Relaxed structures: NbWS2Te2

In NbWS2Te2, one W atom in 4 was replaced by In or Re. All runs used one cell of 24 atoms, in which the atoms and the lattice relaxed.

NbWS2Te2 (P-6m2), relaxed in optB88-vdW (CP2K):
{"group": "P-6m2", "cell": {"a": 3.39, "c": 13.792}, "sites": [["Nb", "1a", 0, 0, 0], ["S", "2g", 0, 0, 0.3903], ["Te", "2h", "1/3", "2/3", 0.1468], ["W", "1d", "1/3", "2/3", 0.5]]}

In substituting for W in NbWS2Te2 (P-6m2), 1 in 4, relaxed in r2SCAN+rVV10 (VASP):
{"group": "P-6m2", "cell": {"a": 6.947, "c": 13.233}, "sites": [["In", "1b", 0, 0, 0.5], ["Nb", "1c", "1/3", "2/3", 0], ["Nb", "3j", 0.3424, 0.1712, 0], ["S", "2h", "1/3", "2/3", 0.3908], ["S", "6n", 0.357, 0.1785, 0.3853], ["Te", "2g", 0, 0, 0.1421], ["Te", "6n", 0.0006, 0.5003, 0.1465], ["W", "3k", 0.5047, 0.0094, 0.5]]}

In substituting for W in NbWS2Te2 (P-6m2), 1 in 4, relaxed in rev-vdW-DF2 (VASP):
{"group": "P-6m2", "cell": {"a": 6.897, "c": 13.17}, "sites": [["In", "1b", 0, 0, 0.5], ["Nb", "1c", "1/3", "2/3", 0], ["Nb", "3j", 0.3424, 0.1712, 0], ["S", "2h", "1/3", "2/3", 0.3889], ["S", "6n", 0.3572, 0.1786, 0.3833], ["Te", "2g", 0, 0, 0.1457], ["Te", "6n", 0.0004, 0.5002, 0.1499], ["W", "3k", 0.5036, 0.0072, 0.5]]}

In substituting for W in NbWS2Te2 (P-6m2), 1 in 4, relaxed in optB88-vdW (CP2K):
{"group": "P-6m2", "cell": {"a": 7.041, "c": 13.315}, "sites": [["In", "1b", 0, 0, 0.5], ["Nb", "1c", "1/3", "2/3", 0], ["Nb", "3j", 0.3389, 0.1695, 0], ["S", "2h", "1/3", "2/3", 0.3909], ["S", "6n", 0.3599, 0.18, 0.3852], ["Te", "2g", 0, 0, 0.1441], ["Te", "6n", 0.0006, 0.5003, 0.1467], ["W", "3k", 0.5052, 0.0104, 0.5]]}

Re substituting for W in NbWS2Te2 (P-6m2), 1 in 4, relaxed in r2SCAN+rVV10 (VASP):
{"group": "P-6m2", "cell": {"a": 6.722, "c": 13.624}, "sites": [["Nb", "1c", "1/3", "2/3", 0], ["Nb", "3j", 0.3114, 0.1557, 0], ["Re", "1b", 0, 0, 0.5], ["S", "2h", "1/3", "2/3", 0.3895], ["S", "6n", 0.3315, 0.1657, 0.3916], ["Te", "2g", 0, 0, 0.1551], ["Te", "6n", 0.5006, 0.0013, 0.1434], ["W", "3k", 0.0018, 0.5009, 0.5]]}

Re substituting for W in NbWS2Te2 (P-6m2), 1 in 4, relaxed in rev-vdW-DF2 (VASP):
{"group": "P-6m2", "cell": {"a": 6.679, "c": 13.526}, "sites": [["Nb", "1c", "1/3", "2/3", 0], ["Nb", "3j", 0.3307, 0.1654, 0], ["Re", "1b", 0, 0, 0.5], ["S", "2h", "1/3", "2/3", 0.3873], ["S", "6n", 0.3314, 0.1657, 0.3894], ["Te", "2g", 0, 0, 0.1508], ["Te", "6n", 0, 0.5, 0.1497], ["W", "3k", 0.0021, 0.5011, 0.5]]}

Re substituting for W in NbWS2Te2 (P-6m2), 1 in 4, relaxed in optB88-vdW (CP2K):
{"group": "P-6m2", "cell": {"a": 6.817, "c": 13.71}, "sites": [["Nb", "1c", "1/3", "2/3", 0], ["Nb", "3j", 0.3148, 0.1574, 0], ["Re", "1b", 0, 0, 0.5], ["S", "2h", "1/3", "2/3", 0.3899], ["S", "6n", 0.3314, 0.1657, 0.3919], ["Te", "2g", 0, 0, 0.1544], ["Te", "6n", 0.5005, 0.0009, 0.1442], ["W", "3k", 0.0017, 0.5008, 0.5]]}
